Relaxed structures from a DFT study of C on O's site in La2O3 (P-3m1)

They can include metastable forms and reference structures, such as a clean host or a free molecule. Learned potentials proposed many of the starting structures, and made any amorphous part.

A periodic cell (CLa24O35, charge -1, atomic moments summing to 0.6 μB), relaxed in r2SCAN:
60
Lattice="7.8705 0 -6.1266 -3.9353 6.8161 -6.1266 3.9353 6.8161 6.1266" pbc="T T T"
O 1.969 5.625 -8.329
O 5.947 5.686 -8.267
C 3.903 9.148 -8.117
La 3.965 4.543 -7.625
La 1.895 7.892 -7.636
La 6.018 7.948 -7.638
O -0.024 6.729 -6.15
O 5.842 3.414 -6.126
O 3.907 6.622 -6.067
O 6.113 10.3 -6.046
La 3.931 9.081 -4.75
La 3.912 2.227 -4.62
La 7.864 2.293 -4.564
La -1.927 5.678 -4.616
La 1.976 5.66 -4.64
La 5.842 5.658 -4.633
La 7.89 9.105 -4.633
La 0.007 9.155 -4.634
La 5.957 12.445 -4.635
O 3.941 11.339 -4.054
O 5.894 1.09 -3.993
O 7.858 4.589 -4.002
O -1.951 7.946 -3.974
O 1.977 7.957 -4.048
O 5.891 7.956 -4.046
O 0.013 4.528 -3.914
O 3.912 4.481 -3.943
O 7.936 11.371 -3.923
O 3.938 9.084 -2.269
O 3.907 2.226 -2.159
O 1.976 5.694 -2.198
O 5.855 5.707 -2.21
O 0.049 9.109 -2.208
O 7.857 9.083 -2.185
O 1.987 12.477 -2.197
O 0.001 2.276 -2.118
O 9.815 5.719 -2.144
La 3.932 11.325 -1.551
La 1.94 1.098 -1.484
La 0.038 4.546 -1.482
La 3.927 4.514 -1.512
La 7.827 4.596 -1.505
La 2 7.954 -1.543
La 5.886 7.966 -1.543
La 9.826 7.977 -1.48
La -0.016 11.387 -1.502
O 2.003 3.465 -0.015
O 0.107 6.867 -0.022
O 3.918 6.88 -0.01
O 7.787 6.86 -0.034
O 2.037 10.199 -0.007
O 5.854 10.174 -0.005
O 0.04 13.56 -0.022
O 5.695 3.539 0.097
La 1.95 5.725 1.517
La 5.879 5.671 1.487
La 3.94 9.088 1.51
O 3.888 4.59 2.205
O 5.882 7.945 2.209
O 1.983 7.976 2.222

A periodic cell (CLa24O35, charge +1, atomic moments summing to 0.6 μB), relaxed in r2SCAN:
60
Lattice="7.8705 0 -6.1266 -3.9353 6.8161 -6.1266 3.9353 6.8161 6.1266" pbc="T T T"
O 5.469 8.486 -9.515
C 4.325 8.746 -8.751
O 5.939 5.769 -8.295
O 1.899 5.76 -8.233
La 2.112 8.043 -7.797
La 3.93 4.616 -7.606
La 6.092 7.896 -7.228
O 2.179 10.139 -6.296
O 1.942 3.453 -6.117
O 5.828 3.525 -6.127
O -3.857 6.777 -6.098
O 5.952 10.266 -6.11
O 3.924 6.781 -6.046
O -0.361 6.973 -5.871
La 7.697 2.349 -4.984
La 3.878 2.301 -4.665
La 5.87 5.634 -4.571
La -2.015 5.673 -4.598
La 1.97 5.697 -4.628
La 3.895 9.075 -4.604
La 5.875 12.482 -4.631
La -0.121 9.032 -4.498
La 7.907 9.162 -4.538
O 5.832 1.141 -4.15
O 7.873 4.531 -4.012
O -0.004 4.551 -3.953
O 5.939 7.953 -4.026
O 3.898 4.528 -3.934
O 1.923 7.968 -3.946
O 3.94 11.335 -3.938
O 7.823 11.387 -3.867
O 3.981 2.235 -2.227
O 5.904 5.649 -2.186
O 2.003 5.659 -2.199
O 9.884 5.656 -2.215
O 1.994 12.487 -2.207
O -0.033 2.265 -2.119
O 0.053 9.05 -2.069
O 3.947 9.08 -2.147
O 7.872 9.103 -2.126
La 7.909 4.507 -1.573
La 0.01 4.582 -1.567
La 9.801 7.892 -1.564
La 2.002 1.124 -1.541
La 3.95 4.485 -1.501
La 2.014 7.885 -1.492
La 5.91 7.911 -1.524
La 3.929 11.334 -1.517
La 0.038 11.352 -1.515
O 7.847 6.688 -0.114
O 2.046 3.331 -0.014
O 0.133 6.719 -0.035
O 3.939 6.786 -0.024
O 1.945 10.354 0.124
La 1.989 5.642 1.482
La 5.928 5.674 1.486
La 3.925 9.106 1.52
O 3.995 4.482 2.123
O 5.883 7.943 2.112
O 1.963 7.94 2.166

A periodic cell (CLa24O35, charge +3, atomic moments summing to 0.6 μB), relaxed in r2SCAN:
60
Lattice="7.8705 0 -6.1266 -3.9353 6.8161 -6.1266 3.9353 6.8161 6.1266" pbc="T T T"
O 5.844 5.466 -8.408
O 2.027 5.8 -8.19
La 6.298 7.642 -7.808
La 3.882 4.431 -7.702
La 1.823 8.093 -7.562
C 4.302 8.936 -7.08
O 4.152 7.65 -6.493
O 5.389 9.624 -6.486
O 2.054 3.437 -6.175
O 0.042 6.926 -6.228
O 6.009 3.357 -6.115
O 7.86 6.694 -6.112
O 7.809 0.051 -6.044
La 7.93 2.255 -4.751
La -2.082 5.577 -4.691
La 3.947 2.375 -4.631
La 1.859 5.667 -4.602
La 7.91 8.979 -4.6
La 0.027 9.126 -4.631
La 6.027 5.651 -4.545
La 5.893 12.726 -4.5
La 3.934 9.143 -4.386
O -0.035 4.517 -4.065
O 3.945 4.711 -4.13
O 7.679 11.274 -4.076
O -1.944 7.889 -3.98
O 2.01 7.934 -3.985
O 5.89 7.944 -3.886
O 3.999 11.434 -3.92
O 5.983 1.304 -3.795
O 7.863 4.417 -3.776
O 0.012 2.207 -2.227
O 3.862 2.394 -2.239
O 1.888 5.674 -2.222
O 5.895 5.717 -2.162
O 0.126 9.093 -2.174
O 7.908 9.059 -2.195
O 9.843 5.596 -2.056
O 1.968 12.489 -2.108
O 3.946 9.141 -2.011
La 1.997 1.149 -1.561
La -0.001 4.424 -1.564
La 3.908 4.634 -1.518
La 2.044 7.912 -1.466
La 9.858 7.899 -1.512
La 0.056 11.339 -1.511
La 3.992 11.439 -1.45
La 7.796 4.667 -1.405
La 5.932 7.971 -1.448
O 1.902 3.417 0.037
O 5.669 3.546 0.023
O 3.901 6.768 -0.009
O 7.925 6.818 -0.004
O 1.882 10.185 0.081
La 5.878 5.678 1.544
La 3.912 9.036 1.477
La 1.967 5.585 1.574
O 5.932 7.959 2.106
O 1.955 7.864 2.165
O 3.931 4.551 2.256

A periodic cell (CLa24O35, charge +6), relaxed in r2SCAN:
60
Lattice="7.8705 0 -6.1266 -3.9353 6.8161 -6.1266 3.9353 6.8161 6.1266" pbc="T T T"
O 5.507 8.719 -9.495
C 4.709 9.561 -8.924
O 5.922 5.735 -8.4
O 1.901 5.765 -8.335
La 3.9 4.564 -7.665
O 4.313 9.337 -7.706
La 1.972 8.023 -7.639
La 6.007 7.591 -7.115
O 5.886 3.493 -6.096
O -3.736 6.804 -6.053
O 3.853 6.795 -6.112
O -0.083 6.923 -6.052
O 1.734 10.117 -6.073
O 7.858 6.273 -5.913
La 7.774 2.23 -5.389
La -0.035 9.122 -4.751
O 4.148 11.317 -4.79
La 3.987 2.324 -4.634
La -1.926 5.594 -4.64
La 1.989 5.763 -4.554
La 8.003 9.11 -4.647
La 5.893 5.602 -4.491
La 3.758 9.031 -4.542
La 6.023 12.723 -4.531
O 5.893 8.028 -4.366
O 7.82 11.364 -4.065
O 0.094 4.529 -3.989
O 6.177 1.344 -3.9
O 3.924 4.583 -3.922
O 1.768 8.049 -3.747
O 8.178 3.781 -3.427
O 7.865 9.136 -2.27
O 2.127 12.393 -2.267
O 3.99 2.26 -2.225
O 5.957 5.772 -2.16
O 3.914 9.153 -2.179
O 1.996 5.759 -2.148
O 0.022 2.215 -2.027
O 9.82 5.594 -1.956
La 2.104 1.062 -1.644
La 0.063 4.567 -1.617
La 9.746 7.935 -1.642
La 3.915 4.555 -1.509
La 5.94 8.101 -1.519
La 0.14 11.421 -1.458
La 2.012 7.955 -1.392
La 4.018 11.353 -1.302
La 7.773 4.928 -1.054
O -0.148 9.114 -1.114
O 7.9 7.106 -0.104
O 5.959 10.22 -0.113
O 2.029 3.4 0.026
O 3.874 6.674 0.145
O 2.167 10.376 0.152
La 2.044 5.588 1.534
La 5.821 5.655 1.534
La 3.981 9.06 1.569
O 1.986 7.873 2.138
O 5.944 7.916 2.121
O 3.95 4.437 2.343

A periodic cell (CLa24O35, charge +5, atomic moments summing to 0.4 μB), relaxed in r2SCAN:
60
Lattice="7.8705 0 -6.1266 -3.9353 6.8161 -6.1266 3.9353 6.8161 6.1266" pbc="T T T"
O 5.477 8.723 -9.54
C 4.644 9.545 -8.981
O 5.943 5.808 -8.39
O 1.92 5.765 -8.282
O 4.217 9.288 -7.786
La 3.935 4.595 -7.63
La 1.96 8.014 -7.622
La 6.038 7.668 -7.118
O 5.886 3.494 -6.112
O -3.785 6.78 -6.069
O 3.919 6.804 -6.08
O -0.093 6.951 -6.056
O 1.746 10.092 -6.051
O 7.834 6.296 -5.92
La 7.753 2.2 -5.421
La -1.928 5.628 -4.652
La -0.011 9.101 -4.68
La 3.995 2.307 -4.638
La 2.02 5.736 -4.576
La 7.955 9.168 -4.648
La 3.824 9.05 -4.53
O 4.006 11.398 -4.494
La 6.013 12.671 -4.502
La 5.946 5.589 -4.436
O 5.925 7.963 -4.143
O 0.081 4.548 -3.992
O 7.874 11.398 -3.957
O 6.172 1.323 -3.911
O 3.957 4.574 -3.915
O 1.857 8.009 -3.801
O 8.134 3.784 -3.47
O 7.876 9.162 -2.267
O 3.996 2.248 -2.241
O 2.009 5.718 -2.161
O 3.942 9.143 -2.162
O 2.059 12.431 -2.229
O 0.005 2.232 -2.051
O 9.763 5.632 -2.096
O 6.016 5.703 -2.074
La 9.739 7.936 -1.695
La 2.086 1.086 -1.64
La 0.046 4.59 -1.626
La 3.937 4.527 -1.492
La 5.97 8.072 -1.532
La 0.071 11.392 -1.464
La 2.05 7.926 -1.414
O -0.033 9.034 -1.375
La 3.989 11.36 -1.389
La 7.856 4.879 -0.974
O 7.962 7.081 -0.097
O 5.951 10.234 -0.093
O 2.041 3.362 0.004
O 3.857 6.673 0.12
O 2.127 10.419 0.146
La 2.018 5.6 1.515
La 3.974 9.094 1.527
La 5.791 5.665 1.556
O 1.965 7.916 2.075
O 5.932 7.941 2.111
O 3.918 4.443 2.321

A periodic cell (CLa24O35, charge +6), relaxed in r2SCAN:
60
Lattice="7.8705 0 -6.1266 -3.9353 6.8161 -6.1266 3.9353 6.8161 6.1266" pbc="T T T"
O 5.811 5.538 -8.384
O 2.05 5.622 -8.45
O 4.023 9.133 -8.208
La 5.878 7.793 -7.701
La 2.109 7.916 -7.672
La 3.863 4.665 -7.3
O 5.88 3.449 -6.233
O 3.922 6.812 -6.208
O 0.002 6.586 -6.071
O 6.141 10.321 -5.987
O 8.063 13.019 -5.775
La 7.797 8.908 -4.81
La 3.905 9.034 -4.656
La -1.693 5.533 -4.562
La 0.012 9.02 -4.619
La 5.72 12.487 -4.646
La 3.898 2.208 -4.52
La 7.963 2.373 -4.497
La 1.943 5.559 -4.524
La 5.957 5.616 -4.516
O 3.846 11.383 -4.059
O 5.988 1.129 -4.048
O 3.954 4.486 -3.995
O -1.963 7.854 -4.039
O 1.973 7.869 -4.023
O 5.86 7.864 -4.028
O 0.048 4.212 -3.711
O 8.037 4.645 -3.721
O 7.623 9.522 -2.548
O 0.002 8.87 -2.206
O 3.883 9.073 -2.215
O 4.041 2.201 -2.127
O 1.964 5.6 -2.145
O 5.896 5.675 -2.126
O 1.95 12.443 -2.102
La 2.002 7.821 -1.611
La 5.845 7.989 -1.618
La 9.329 8.382 -1.571
La 3.999 11.326 -1.59
La 3.969 4.486 -1.5
La 0.158 11.011 -1.493
La 2.272 1.016 -1.413
La 0.008 4.532 -1.383
La 7.741 4.54 -1.349
O 10.459 6.215 -1.239
O -0.128 1.245 -0.845
C 11.393 6.826 -0.588
O 5.938 3.444 -0.072
O 7.837 7.038 -0.141
O 1.905 3.422 -0.018
O 0.003 6.653 -0.001
O 3.908 6.798 0.046
O 5.831 10.175 -0.008
O 1.89 10.181 0.107
La 3.922 8.975 1.3
La 2.005 5.677 1.392
La 5.756 5.693 1.599
O 3.836 4.476 2.25
O 1.954 7.917 2.302
O 5.8 7.982 2.366

A periodic cell (CLa24O35, charge +4), relaxed in r2SCAN:
60
Lattice="7.8705 0 -6.1266 -3.9353 6.8161 -6.1266 3.9353 6.8161 6.1266" pbc="T T T"
O 5.828 5.49 -8.459
O 2.05 5.508 -8.397
O 3.98 9.036 -8.329
La 5.822 7.742 -7.745
La 2.05 7.841 -7.665
La 3.948 4.488 -7.376
O 3.962 6.745 -6.218
O 5.866 3.338 -6.141
O 0.13 6.678 -6.138
O 7.788 6.792 -6.072
O 2.053 10.284 -6.088
O 5.867 10.275 -5.997
O 7.756 12.635 -5.392
La -1.639 5.572 -4.682
La 7.84 8.905 -4.748
La 3.971 2.23 -4.58
La 7.851 2.271 -4.6
La 2.049 5.704 -4.565
La 5.948 5.674 -4.584
La 0.052 9.051 -4.631
La 3.903 9.134 -4.577
La 5.491 12.483 -4.586
O -1.967 7.85 -4.156
O 5.924 1.062 -3.989
O 0.171 4.436 -3.957
O 3.967 4.52 -3.994
O 7.907 4.499 -3.957
O 5.873 7.94 -3.986
O 1.999 7.962 -3.952
O 3.607 11.425 -3.663
O 7.876 9.238 -2.39
O -0.015 2.275 -2.168
O 4.104 2.31 -2.16
O 1.979 5.692 -2.155
O 5.948 5.705 -2.166
O -0.071 8.875 -2.199
O 9.857 5.691 -2.063
O 3.958 9.055 -2.13
La 5.95 7.995 -1.583
La 9.785 8.034 -1.611
La 2.092 1.484 -1.497
La 0.024 4.53 -1.502
La 7.849 4.496 -1.544
La 3.98 4.593 -1.549
La 2.001 7.921 -1.503
La -0.227 11.024 -1.476
La 4.062 11.251 -1.37
O 1.159 12.987 -0.962
C 0.236 13.508 -0.167
O 2.027 3.471 -0.081
O 5.925 10.15 -0.087
O 1.913 10.174 0.03
O 3.94 6.767 0.056
O 7.796 6.794 0.08
La 5.784 5.675 1.311
La 3.968 8.977 1.542
La 2.008 5.627 1.551
O 1.951 7.899 2.135
O 3.977 4.477 2.283
O 5.946 7.864 2.296

A periodic cell (CLa24O35, charge +3, atomic moments summing to 0.6 μB), relaxed in r2SCAN:
60
Lattice="7.8705 0 -6.1266 -3.9353 6.8161 -6.1266 3.9353 6.8161 6.1266" pbc="T T T"
O 5.83 5.559 -8.48
O 2.056 5.641 -8.374
O 3.96 9.097 -8.274
La 5.866 7.86 -7.7
La 1.999 7.96 -7.605
La 3.945 4.624 -7.368
O 2.097 3.388 -6.119
O 5.951 3.477 -6.138
O 4.001 6.795 -6.148
O 7.839 6.75 -6.05
O 5.961 9.948 -6.125
O 0.111 6.721 -6.023
O 7.891 12.529 -5.498
La -1.678 5.659 -4.692
La 7.843 8.911 -4.747
La 0.024 9.016 -4.658
La 2.043 5.666 -4.557
La 4.026 9.039 -4.613
La 5.637 12.661 -4.617
La 3.871 2.273 -4.501
La 7.88 2.359 -4.548
La 6.033 5.648 -4.488
O -1.995 7.917 -4.11
O 0.132 4.452 -3.972
O 2.038 7.949 -3.987
O 3.878 11.332 -3.973
O 5.885 1.214 -3.883
O 4.03 4.549 -3.898
O 5.936 7.874 -3.885
O 8.087 4.608 -3.72
O 7.819 9.396 -2.415
O 0.019 8.876 -2.252
O -0.044 2.283 -2.201
O 2.021 5.659 -2.116
O 6.013 5.671 -2.06
O 3.999 9.089 -2.138
O 3.896 2.238 -2.047
O 2.011 12.44 -2.048
La 0.011 4.526 -1.555
La 2.064 7.905 -1.571
La 1.905 1.149 -1.5
La 4.033 4.531 -1.494
La 5.974 8.001 -1.493
La 9.712 8.263 -1.542
La 0.169 11.059 -1.509
La 4.037 11.336 -1.517
La 7.885 4.48 -1.356
O 10.331 5.978 -1.06
C 11.371 6.632 -0.301
O 5.985 3.418 -0.083
O 1.847 3.438 0.012
O 3.962 6.791 0.057
O 7.804 6.981 0.101
O 1.925 10.081 0.059
La 2.011 5.633 1.283
La 3.899 8.995 1.519
La 5.829 5.676 1.583
O 3.867 4.486 2.221
O 1.919 7.792 2.241
O 5.863 7.917 2.272

A periodic cell (CLa24O35, charge +3, atomic moments summing to 0.6 μB), relaxed in r2SCAN:
60
Lattice="7.8705 0 -6.1266 -3.9353 6.8161 -6.1266 3.9353 6.8161 6.1266" pbc="T T T"
O 2.023 5.519 -8.403
O 5.846 5.537 -8.403
O 3.957 9.009 -8.329
La 2.023 7.837 -7.664
La 5.845 7.795 -7.699
La 3.942 4.504 -7.4
O 5.821 3.33 -6.165
O 3.933 6.747 -6.188
O 0.162 6.733 -6.107
O 7.833 6.803 -6.037
O 5.787 10.28 -6.05
O 7.821 12.498 -5.31
La 7.89 8.932 -4.763
La -1.651 5.661 -4.665
La 3.964 2.228 -4.582
La 7.883 2.205 -4.616
La 2.034 5.709 -4.553
La 5.928 5.677 -4.602
La 0.068 9.085 -4.595
La 3.913 9.146 -4.594
La 5.539 12.489 -4.623
O 5.917 1.067 -3.997
O 3.954 4.516 -3.984
O 7.858 4.45 -4.01
O -1.901 7.915 -4.004
O 5.899 7.958 -4.024
O 0.154 4.454 -3.93
O 2.007 7.972 -3.932
O 3.618 11.438 -3.699
O 7.884 9.255 -2.412
O -0.021 2.262 -2.151
O 4.073 2.289 -2.165
O 5.916 5.713 -2.189
O 9.745 5.659 -2.167
O 3.984 9.085 -2.173
O 1.973 5.688 -2.127
O -0.029 8.951 -2.115
La 7.805 4.468 -1.575
La 5.956 8.008 -1.609
La 9.79 7.992 -1.598
La 2.064 1.386 -1.482
La 0.014 4.512 -1.502
La 3.959 4.563 -1.549
La 2.031 7.945 -1.491
La -0.276 11.139 -1.489
La 4.012 11.271 -1.382
O 1.288 12.842 -0.971
C 0.27 13.444 -0.156
O 2.024 3.42 -0.06
O 5.908 10.167 -0.094
O 5.952 3.462 0.024
O 3.959 6.798 0.016
O 7.805 6.817 0.044
O 2.071 10.074 0.081
La 5.785 5.699 1.301
La 1.95 5.625 1.511
La 3.95 9.001 1.538
O 1.949 7.888 2.149
O 3.962 4.527 2.258
O 5.948 7.849 2.289

A periodic cell (CLa24O35, charge +6), relaxed in r2SCAN:
60
Lattice="7.8705 0 -6.1266 -3.9353 6.8161 -6.1266 3.9353 6.8161 6.1266" pbc="T T T"
O 2.07 5.511 -8.445
O 5.818 5.496 -8.429
O 4.022 9.077 -8.309
La 5.835 7.737 -7.754
La 2.148 7.814 -7.691
La 3.93 4.519 -7.344
O 3.952 6.76 -6.254
O 5.902 3.294 -6.248
O 0.101 6.684 -6.215
O 7.844 6.761 -6.143
O 5.932 10.321 -5.96
O 7.777 12.834 -5.609
La 7.851 8.94 -4.755
La 3.972 2.255 -4.573
La 7.871 2.3 -4.589
La -1.681 5.518 -4.616
La 1.971 5.647 -4.552
La 5.909 5.713 -4.603
La 0.065 9.071 -4.627
La 3.887 9.165 -4.624
La 5.545 12.493 -4.618
O -1.955 7.82 -4.196
O 3.937 4.546 -4.054
O 5.859 7.965 -4.051
O 5.942 1.07 -4.017
O 7.888 4.544 -4.003
O 1.987 7.939 -4.017
O 0.098 4.278 -3.749
O 3.637 11.495 -3.728
O 7.789 9.303 -2.426
O 4.266 2.393 -2.194
O 1.958 5.703 -2.167
O 5.913 5.755 -2.219
O -0.073 8.886 -2.238
O 3.901 9.112 -2.191
O 9.808 5.698 -2.063
La 7.782 4.525 -1.556
La 3.978 4.647 -1.557
La 1.977 7.927 -1.565
La 5.868 8.034 -1.645
La 9.499 7.993 -1.539
La -0.287 11.007 -1.508
La 2.445 1.415 -1.432
La 0.047 4.617 -1.371
La 4.025 11.321 -1.446
O 1.334 12.881 -1.166
O 0.043 1.035 -0.773
C 0.405 13.466 -0.477
O 1.989 3.421 -0.207
O 5.811 10.194 -0.072
O 3.956 6.841 0.022
O 7.786 6.916 0.009
O 5.981 3.59 0.067
O 1.913 10.166 0.107
La 3.96 8.991 1.332
La 5.767 5.714 1.361
La 1.99 5.701 1.592
O 3.932 4.506 2.252
O 2.017 7.978 2.251
O 5.876 7.99 2.419

A periodic cell (CLa48O71, charge -2), relaxed in r2SCAN:
120
Lattice="-11.8058 -6.8161 0 0 -13.6322 0 -7.8705 0 12.2532" pbc="T T T"
O -3.99 -13.637 -0.001
O -5.904 -10.224 0.001
O -1.999 -10.18 0.005
O -7.815 -6.811 0.005
O -3.934 -6.815 0.008
O 0 -6.816 0.002
O -1.99 -3.457 0.004
O -5.903 -3.407 0.002
C 0 0.001 0.002
La -11.811 -18.24 1.517
La -9.842 -14.783 1.512
La -5.888 -14.761 1.514
La -11.802 -11.366 1.521
La -3.943 -11.358 1.521
La -7.883 -11.349 1.513
La -1.971 -7.969 1.513
La -9.891 -7.915 1.516
La -5.916 -7.941 1.514
La -7.865 -4.538 1.521
La -3.919 -4.538 1.514
La -1.909 -1.109 1.517
O -11.809 -15.878 2.187
O -7.861 -15.896 2.181
O -9.836 -12.508 2.182
O -5.915 -12.491 2.183
O -7.847 -9.098 2.188
O -3.95 -9.088 2.181
O -5.895 -5.667 2.182
O -1.96 -5.692 2.181
O -3.955 -2.286 2.188
O -2.027 -12.469 2.256
O -11.799 -9.152 2.255
O -9.785 -5.642 2.255
O -11.813 -18.188 4.022
O -13.787 -14.779 3.967
O -9.839 -14.78 3.969
O -5.891 -14.761 3.969
O -11.801 -11.396 3.985
O -7.882 -11.353 3.97
O -3.97 -11.346 3.985
O -13.759 -7.951 4.022
O -9.846 -7.938 4.022
O -5.908 -7.933 3.967
O -7.841 -4.521 3.985
O -3.918 -4.548 3.966
La -13.797 -19.306 4.643
La -11.815 -15.911 4.612
La -7.861 -15.89 4.627
La -13.768 -12.509 4.625
La -9.831 -12.511 4.628
La -5.921 -12.494 4.628
La -11.798 -9.11 4.643
La -7.874 -9.076 4.613
La -3.953 -9.085 4.625
La -9.823 -5.661 4.643
La -5.892 -5.666 4.627
La -3.923 -2.275 4.614
O -13.805 -17.034 6.136
O -11.827 -13.654 6.119
O -15.74 -13.632 6.128
O -7.87 -13.633 6.075
O -13.762 -10.252 6.136
O -9.839 -10.223 6.127
O -5.913 -10.194 6.121
O -15.74 -6.815 6.128
O -7.851 -6.791 6.136
O -9.837 -3.408 6.128
O -5.873 -3.413 6.12
O -11.806 -6.816 6.183
La -15.752 -18.173 7.644
La -13.784 -14.782 7.63
La -9.855 -14.786 7.613
La -15.723 -11.362 7.629
La -11.802 -11.371 7.644
La -7.878 -11.337 7.611
La -13.756 -7.954 7.63
La -9.844 -7.936 7.629
La -5.91 -7.935 7.63
La -11.816 -4.557 7.628
La -7.862 -4.536 7.645
La -5.879 -1.141 7.612
O -9.83 -12.509 8.234
O -5.918 -12.496 8.234
O -7.863 -2.259 8.235
O -15.76 -15.898 8.289
O -11.835 -15.927 8.271
O -13.768 -12.515 8.29
O -15.706 -9.102 8.271
O -11.794 -9.094 8.288
O -7.875 -9.052 8.27
O -13.784 -5.686 8.287
O -9.838 -5.667 8.288
O -5.888 -5.667 8.29
O -9.891 -14.805 10.002
O -7.877 -11.295 10
O -17.65 -7.979 10.001
O -15.721 -18.161 10.069
O -17.716 -14.755 10.074
O -13.781 -14.78 10.075
O -15.726 -11.36 10.073
O -11.829 -11.349 10.069
O -13.761 -7.955 10.075
O -9.841 -7.939 10.075
O -11.815 -4.552 10.074
O -7.867 -4.569 10.07
La -17.767 -19.339 10.739
La -15.758 -15.911 10.742
La -11.811 -15.909 10.733
La -17.706 -12.478 10.743
La -13.759 -12.506 10.743
La -9.787 -12.531 10.739
La -15.733 -9.089 10.733
La -11.794 -9.099 10.745
La -7.873 -9.08 10.732
La -13.789 -5.683 10.744
La -9.833 -5.664 10.744
La -7.864 -2.209 10.74
O -15.742 -13.632 12.247
O -17.687 -16.99 12.25
O -17.674 -10.268 12.251

A periodic cell (CLa48O71, atomic moments summing to 1.1 μB), relaxed in r2SCAN:
120
Lattice="-11.8058 -6.8161 0 0 -13.6322 0 -7.8705 0 12.2532" pbc="T T T"
O -9.827 -17.028 0.001
O -11.805 -13.632 0.001
O -7.873 -13.631 0.004
O -9.831 -10.234 0.001
O -5.903 -10.225 0
O -1.973 -10.218 0
O -7.854 -6.809 0.006
O -5.903 -3.41 0
C 0 0 0
La -11.78 -18.129 1.548
La -9.833 -14.754 1.516
La -5.916 -14.771 1.515
La -7.86 -11.363 1.514
La -3.915 -11.366 1.51
La -11.801 -11.345 1.512
La -9.791 -7.955 1.542
La -5.888 -7.957 1.506
La -1.965 -7.943 1.509
La -3.94 -4.554 1.511
La -7.866 -4.549 1.524
La -2.019 -1.175 1.547
O -11.799 -15.874 2.186
O -7.877 -15.904 2.177
O -9.835 -12.487 2.174
O -5.893 -12.497 2.169
O -1.944 -12.507 2.167
O -11.8 -9.073 2.179
O -7.849 -9.092 2.179
O -3.925 -9.092 2.165
O -9.822 -5.673 2.219
O -5.9 -5.688 2.172
O -1.963 -5.674 2.167
O -3.976 -2.297 2.192
O -11.803 -18.156 3.981
O -13.775 -14.764 3.957
O -9.838 -14.757 3.97
O -5.911 -14.765 3.968
O -11.805 -11.354 3.959
O -7.863 -11.362 3.962
O -3.923 -11.364 3.955
O -13.793 -7.967 3.987
O -9.817 -7.958 3.974
O -5.894 -7.955 3.955
O -3.933 -4.551 3.962
O -7.854 -4.539 3.975
La -13.765 -19.319 4.612
La -11.808 -15.888 4.635
La -7.875 -15.901 4.627
La -13.772 -12.494 4.615
La -9.835 -12.485 4.622
La -5.894 -12.497 4.619
La -11.801 -9.082 4.615
La -7.854 -9.093 4.631
La -3.93 -9.089 4.612
La -9.83 -5.675 4.629
La -5.894 -5.686 4.619
La -3.954 -2.283 4.641
O -13.778 -17.038 6.124
O -11.817 -13.628 6.124
O -7.871 -13.63 6.135
O -13.778 -10.229 6.134
O -9.838 -10.223 6.127
O -5.898 -10.219 6.119
O -11.807 -6.819 6.119
O -7.86 -6.821 6.13
O -3.935 -6.817 6.127
O -9.839 -3.407 6.127
O -5.898 -3.411 6.131
O -3.935 -0.001 6.127
La -15.723 -18.168 7.611
La -13.783 -14.762 7.636
La -9.848 -14.771 7.625
La -15.746 -11.36 7.641
La -11.823 -11.354 7.623
La -7.875 -11.365 7.637
La -13.782 -7.951 7.635
La -9.841 -7.961 7.633
La -5.902 -7.956 7.639
La -7.869 -4.562 7.618
La -11.803 -4.546 7.629
La -5.911 -1.13 7.643
O -15.742 -15.9 8.292
O -11.822 -15.909 8.281
O -13.783 -12.493 8.3
O -9.859 -12.489 8.279
O -5.884 -12.482 8.266
O -15.753 -9.086 8.3
O -11.813 -9.085 8.293
O -7.871 -9.093 8.295
O -13.766 -5.684 8.287
O -9.84 -5.69 8.286
O -5.901 -5.686 8.296
O -7.875 -2.293 8.273
O -9.854 -14.776 10.035
O -15.701 -18.155 10.06
O -17.712 -14.776 10.086
O -13.777 -14.763 10.083
O -15.751 -11.357 10.088
O -11.828 -11.356 10.076
O -7.877 -11.375 10.073
O -13.784 -7.953 10.085
O -9.841 -7.962 10.082
O -17.732 -7.944 10.087
O -7.876 -4.575 10.068
O -11.801 -4.545 10.078
La -17.658 -19.273 10.706
La -15.736 -15.899 10.743
La -11.81 -15.902 10.732
La -17.711 -12.508 10.744
La -13.788 -12.494 10.748
La -9.885 -12.494 10.71
La -15.761 -9.083 10.745
La -11.816 -9.085 10.74
La -7.874 -9.103 10.743
La -13.761 -5.679 10.739
La -9.842 -5.694 10.739
La -7.897 -2.32 10.706
O -11.823 -13.639 12.25
O -9.849 -3.424 12.25
O -11.803 -6.818 12.25
